ZrNbMn (Imma)

The starting structure is that of HfW2 (Fd-3m), with Hf replaced by Zr and W replaced by equal parts of Nb and Mn in one ordered arrangement.

Method
VASP relaxed the cell in PBE, with PBE PAW potentials (Mn_pv, Zr_sv, Nb_sv), a 500 eV cutoff, Gaussian smearing of 0.1 eV. That geometry also served for SCAN (VASP) and all-electron PW91 (FLEUR). A copy was also relaxed with the machine-learned potential SevenNet-0.

Computing times, on virtual CPUs of a shared server
Method | k-points | One run
PBE (VASP) | 9×9×9 | not given
PW91 (FLEUR) | 9×9×9 | 40 min on 4 CPUs
SCAN (VASP) | 9×9×9 | not given
SevenNet-0 | n/a | under 1 s on 1 CPU
One run is the wall time to compute the 6-atom cell from scratch, at fixed geometry with those k-points, plus any analysis of its bands, orbitals and charges, which differs between methods.

The density of states is a broadened average over interpolated bands, and can be 20% or more from the value at the Fermi level itself. The formation energy's elemental references include antiferromagnetic fcc Mn. Bulk ZrNbMn was computed with parallel spins. At its relaxed geometry under PBE, one antiparallel start ends within 15 meV per magnetic atom, so the true order is left open. The k-mesh alone can make changes of about 3% in the density of states, so its trend here is hardly resolved.

Structure
The crystal is orthorhombic, Imma (No. 74), with a = 5.299 Å, b = 5.521 Å, c = 7.092 Å. Its sites are Mn 4c (1/4, 1/4, 1/4); Zr 4e (0, 3/4, 0.115); Nb 4b (0, 0, 1/2).

Stability
At 0 K, SevenNet-0 finds it unstable, with imaginary vibration at the zone centre (down to 39i cm⁻¹).

Properties
Formation energy (eV/atom): PBE gives −0.100, SevenNet-0 gives 0.041
Spin moment per atom (μB): PBE gives 0.09, SCAN gives 0.30, PW91 gives 0.00
Volume per atom (Å³): PBE gives 17.29, SevenNet-0 gives 17.27
Bulk modulus (GPa): SevenNet-0 gives 164
Density of states at E_F (states/eV per atom): PBE gives 0.88, SCAN gives 0.81, PW91 gives 0.87

It has no band gap in PBE. WC in the program GPAW has no result, as it didn't converge within the allowed steps.